Relaxed structures: SiO2

One point defect at a time was put into SiO2: O vacancy; Si vacancy; H interstitial. The perfect cell has 24 atoms. Its lattice was held, and the atoms relaxed.

A neutral O vacancy in SiO2 (P42/mnm), 24-atom cell, relaxed in LDA:
{"group": "Imm2", "cell": {"a": 5.876, "b": 10.646, "c": 5.876}, "sites": [["O", "2a", 0, 0, 0.7003], ["O", "2b", 0, 0.5, 0.306], ["O", "2b", 0, 0.5, 0.6941], ["O", "4d", 0, 0.2473, 0.6934], ["O", "4d", 0, 0.2514, 0.3043], ["O", "8e", 0.1938, 0.1242, 0.0072], ["O", "8e", 0.1946, 0.3761, 0.9963], ["Si", "2a", 0, 0, 0], ["Si", "2b", 0, 0.5, 0.9993], ["Si", "4d", 0, 0.1192, 0.4921], ["Si", "4d", 0, 0.2502, 0.9984], ["Si", "4d", 0, 0.3742, 0.502]]}

A neutral Si vacancy in SiO2 (P42/mnm), 24-atom cell, spin-polarized, relaxed in LDA:
{"group": "Immm", "cell": {"a": 5.876, "b": 5.876, "c": 10.646}, "sites": [["O", "4g", 0, 0.3131, 0], ["O", "4h", 0, 0.3047, 0.5], ["O", "8l", 0, 0.3029, 0.2477], ["O", "8m", 0.1938, 0, 0.3748], ["O", "8m", 0.2088, 0, 0.1345], ["Si", "2c", 0, 0, 0.5], ["Si", "4i", 0, 0, 0.2423], ["Si", "4j", 0, 0.5, 0.1243], ["Si", "4j", 0, 0.5, 0.3755]]}

A neutral H interstitial in SiO2 (P42/mnm), 24-atom cell, relaxed in LDA:
25
Lattice="-4.1549 4.1549 0 -4.1549 -4.1549 0 4.1549 0 5.3229" pbc="T T T"
O -2.961 -2.939 0.012
O -5.525 -1.25 0.016
Si -4.232 -0.007 0.005
O -2.921 1.232 0.007
Si -2.226 -2.075 1.331
O -3.464 -0.831 1.331
O -0.837 0.787 1.331
O -4.99 0.883 1.331
Si -2.037 2.001 1.331
H -4.152 2.371 1.331
O -3.524 3.189 1.331
O -2.961 -2.939 2.649
O -1.37 2.905 2.646
O -1.398 -1.251 2.664
Si -4.232 -0.007 2.657
Si -0.114 0.02 2.727
O -2.921 1.232 2.655
O -0.878 -3.322 3.958
Si -2.172 -2.079 3.99
O -3.462 -0.839 3.98
O 0.693 -0.839 4.004
O -0.878 0.833 4.027
Si -2.172 2.076 3.994
O 2.757 -1.251 5.32
Si 4.041 0.02 5.257
